Relaxed structures: GaAl2N3

Biaxial strain was applied to GaAl2N3 in the (100) plane. Positive strain is tensile. Indices refer to the conventional cell of the ordered crystal (I4/mmm). On the cubic axes of the simpler crystal in which Al and Ga aren't told apart, (100) is of the type {110}. The atoms and the rest of the lattice relaxed, so that the only stress is the imposed one.

GaAl2N3 (I4/mmm), relaxed in PBE (GPAW):
{"group": "I4/mmm", "cell": {"a": 2.94, "c": 12.47}, "sites": [["Al", "4e", 0, 0, 0.1678], ["Ga", "2b", 0, 0, 0.5], ["N", "2a", 0, 0, 0], ["N", "4e", 0, 0, 0.3301]]}

GaAl2N3 (I4/mmm), -0.75% biaxial strain in the (100) plane, relaxed in PBEsol (Quantum ESPRESSO):
{"group": "Immm", "cell": {"a": 2.884, "b": 2.914, "c": 12.256}, "sites": [["Al", "4i", 0, 0, 0.1674], ["Ga", "2c", 0, 0, 0.5], ["N", "2a", 0, 0, 0], ["N", "4i", 0, 0, 0.3307]]}

GaAl2N3 (I4/mmm), -0.75% biaxial strain in the (100) plane, relaxed in PBE (GPAW):
{"group": "Immm", "cell": {"a": 2.918, "b": 2.949, "c": 12.377}, "sites": [["Al", "4i", 0, 0, 0.1677], ["Ga", "2c", 0, 0, 0.5], ["N", "2a", 0, 0, 0], ["N", "4i", 0, 0, 0.3301]]}

GaAl2N3 (I4/mmm), -0.75% biaxial strain in the (100) plane, relaxed in r2SCAN (VASP):
{"group": "Immm", "cell": {"a": 2.879, "b": 2.908, "c": 12.23}, "sites": [["Al", "4i", 0, 0, 0.1676], ["Ga", "2c", 0, 0, 0.5], ["N", "2a", 0, 0, 0], ["N", "4i", 0, 0, 0.3305]]}

GaAl2N3 (I4/mmm), -0.75% biaxial strain in the (100) plane, relaxed in LDA (CP2K):
{"group": "Immm", "cell": {"a": 2.861, "b": 2.89, "c": 12.157}, "sites": [["Al", "4i", 0, 0, 0.1677], ["Ga", "2c", 0, 0, 0.5], ["N", "2a", 0, 0, 0], ["N", "4i", 0, 0, 0.3304]]}

GaAl2N3 (I4/mmm), -1.5% biaxial strain in the (100) plane, relaxed in PBEsol (Quantum ESPRESSO):
{"group": "Immm", "cell": {"a": 2.863, "b": 2.922, "c": 12.163}, "sites": [["Al", "4i", 0, 0, 0.1673], ["Ga", "2c", 0, 0, 0.5], ["N", "2a", 0, 0, 0], ["N", "4i", 0, 0, 0.3307]]}

GaAl2N3 (I4/mmm), -1.5% biaxial strain in the (100) plane, relaxed in PBE (GPAW):
{"group": "Immm", "cell": {"a": 2.896, "b": 2.957, "c": 12.284}, "sites": [["Al", "4i", 0, 0, 0.1676], ["Ga", "2c", 0, 0, 0.5], ["N", "2a", 0, 0, 0], ["N", "4i", 0, 0, 0.3301]]}

GaAl2N3 (I4/mmm), -1.5% biaxial strain in the (100) plane, relaxed in r2SCAN (VASP):
{"group": "Immm", "cell": {"a": 2.857, "b": 2.916, "c": 12.137}, "sites": [["Al", "4i", 0, 0, 0.1675], ["Ga", "2c", 0, 0, 0.5], ["N", "2a", 0, 0, 0], ["N", "4i", 0, 0, 0.3306]]}

GaAl2N3 (I4/mmm), -1.5% biaxial strain in the (100) plane, relaxed in LDA (CP2K):
{"group": "Immm", "cell": {"a": 2.84, "b": 2.898, "c": 12.065}, "sites": [["Al", "4i", 0, 0, 0.1676], ["Ga", "2c", 0, 0, 0.5], ["N", "2a", 0, 0, 0], ["N", "4i", 0, 0, 0.3304]]}

GaAl2N3 (I4/mmm), -2.25% biaxial strain in the (100) plane, relaxed in PBEsol (Quantum ESPRESSO):
{"group": "Immm", "cell": {"a": 2.841, "b": 2.931, "c": 12.07}, "sites": [["Al", "4i", 0, 0, 0.1673], ["Ga", "2c", 0, 0, 0.5], ["N", "2a", 0, 0, 0], ["N", "4i", 0, 0, 0.3307]]}

GaAl2N3 (I4/mmm), -2.25% biaxial strain in the (100) plane, relaxed in PBE (GPAW):
{"group": "Immm", "cell": {"a": 2.874, "b": 2.967, "c": 12.19}, "sites": [["Al", "4i", 0, 0, 0.1675], ["Ga", "2c", 0, 0, 0.5], ["N", "2a", 0, 0, 0], ["N", "4i", 0, 0, 0.3301]]}

GaAl2N3 (I4/mmm), -2.25% biaxial strain in the (100) plane, relaxed in r2SCAN (VASP):
{"group": "Immm", "cell": {"a": 2.835, "b": 2.925, "c": 12.045}, "sites": [["Al", "4i", 0, 0, 0.1674], ["Ga", "2c", 0, 0, 0.5], ["N", "2a", 0, 0, 0], ["N", "4i", 0, 0, 0.3306]]}

GaAl2N3 (I4/mmm), -2.25% biaxial strain in the (100) plane, relaxed in LDA (CP2K):
{"group": "Immm", "cell": {"a": 2.818, "b": 2.906, "c": 11.974}, "sites": [["Al", "4i", 0, 0, 0.1676], ["Ga", "2c", 0, 0, 0.5], ["N", "2a", 0, 0, 0], ["N", "4i", 0, 0, 0.3304]]}

GaAl2N3 (I4/mmm), -2.25% biaxial strain in the (100) plane, other dimensions held, relaxed in PBEsol (Quantum ESPRESSO):
{"group": "Immm", "cell": {"a": 2.841, "b": 2.906, "c": 12.07}, "sites": [["Al", "4i", 0, 0, 0.1673], ["Ga", "2c", 0, 0, 0.5], ["N", "2a", 0, 0, 0], ["N", "4i", 0, 0, 0.3307]]}

GaAl2N3 (I4/mmm), -2.25% biaxial strain in the (100) plane, other dimensions held, relaxed in PBE (GPAW):
{"group": "Immm", "cell": {"a": 2.874, "b": 2.94, "c": 12.19}, "sites": [["Al", "4i", 0, 0, 0.1675], ["Ga", "2c", 0, 0, 0.5], ["N", "2a", 0, 0, 0], ["N", "4i", 0, 0, 0.3301]]}

GaAl2N3 (I4/mmm), -2.25% biaxial strain in the (100) plane, other dimensions held, relaxed in r2SCAN (VASP):
{"group": "Immm", "cell": {"a": 2.835, "b": 2.901, "c": 12.045}, "sites": [["Al", "4i", 0, 0, 0.1674], ["Ga", "2c", 0, 0, 0.5], ["N", "2a", 0, 0, 0], ["N", "4i", 0, 0, 0.3306]]}

GaAl2N3 (I4/mmm), -2.25% biaxial strain in the (100) plane, other dimensions held, relaxed in LDA (CP2K):
{"group": "Immm", "cell": {"a": 2.818, "b": 2.883, "c": 11.974}, "sites": [["Al", "4i", 0, 0, 0.1676], ["Ga", "2c", 0, 0, 0.5], ["N", "2a", 0, 0, 0], ["N", "4i", 0, 0, 0.3304]]}
